Relaxed structures: Pb2SSe

Films of Pb2SSe with (110) faces were cut to different thicknesses. Each has the bulk's composition, and bare surfaces. Indices refer to the conventional cell of the ordered crystal (P2/m). On the cubic axes of the simpler crystal in which S and Se aren't told apart, (110) is of the type {211}. The in-plane lattice was held at the bulk's, and all atoms relaxed.

The (110) surface of Pb2SSe (P2/m), 3.7 Å film, relaxed in PBEsol:
12
Lattice="10.3965 -0.0001 0 -0.0003 8.4869 0 0 0 15.5261" pbc="T T F"
Pb 0.899 6.301 6.196
Pb 0.533 2.204 6.558
S 8.836 6.356 6.855
Se 5.242 6.355 7.095
Se 1.964 0.001 7.763
Pb 7.162 0.001 7.763
S 1.963 4.244 7.763
Pb 7.162 4.244 7.763
Se 9.081 2.133 8.432
S 5.488 2.132 8.671
Pb 3.394 6.284 8.968
Pb 3.028 2.187 9.33

The (110) surface of Pb2SSe (P2/m), 7.4 Å film, relaxed in PBEsol:
24
Lattice="10.3965 -0.0001 0 -0.0003 8.4869 0 0 0 19.2013" pbc="T T F"
Se 5.665 6.359 6.32
S 5.756 2.139 6.489
Pb 10.367 2.208 7.064
Pb 10.275 6.297 7.14
Pb 7.132 0.025 7.369
Pb 7.099 4.235 7.48
Se 1.513 8.482 7.829
S 1.468 4.265 7.897
Pb 3.874 2.16 8.55
Pb 3.823 6.334 8.558
Se 8.853 2.121 9.457
S 8.918 6.362 9.492
Se 5.471 0.003 9.744
S 5.406 4.249 9.71
Pb 0.104 4.277 10.644
Pb 0.053 8.451 10.651
S 2.459 6.346 11.304
Se 2.414 2.129 11.372
Pb 7.225 6.375 11.721
Pb 7.192 2.099 11.832
Pb 4.048 4.313 12.062
Pb 3.956 8.402 12.137
S 8.568 8.472 12.712
Se 8.658 4.251 12.882

The (110) surface of Pb2SSe (P2/m), 11.0 Å film, relaxed in PBEsol:
36
Lattice="10.3965 -0.0001 0 -0.0003 8.4869 0 0 0 22.8765" pbc="T T F"
Se 5.312 6.351 6.523
S 5.462 2.142 6.68
Pb 0.195 2.193 6.889
Pb 0.043 6.31 6.976
Pb 6.936 0.009 7.444
Pb 6.934 4.248 7.551
Se 1.755 8.462 7.74
S 1.673 4.281 7.799
Pb 3.824 2.194 8.821
Pb 3.767 6.296 8.855
Se 8.911 2.116 9.083
S 8.915 6.37 9.147
Se 5.503 0.001 10.006
S 5.553 4.245 10.033
Pb 0.258 4.304 10.339
Pb 0.226 8.43 10.353
Se 1.964 2.123 11.438
Pb 7.162 2.123 11.438
S 1.963 6.366 11.438
Pb 7.162 6.366 11.438
Pb 3.701 4.303 12.523
Pb 3.669 8.429 12.537
S 8.77 0.001 12.843
Se 8.821 4.245 12.871
S 5.408 6.363 13.73
Se 5.413 2.13 13.794
Pb 0.16 6.437 14.021
Pb 0.103 2.052 14.055
Se 2.172 4.271 15.137
S 2.254 8.452 15.078
Pb 7.389 8.485 15.326
Pb 7.388 4.236 15.433
Pb 3.884 6.423 15.901
Pb 3.732 2.052 15.987
S 8.862 2.104 16.196
Se 9.011 6.381 16.353
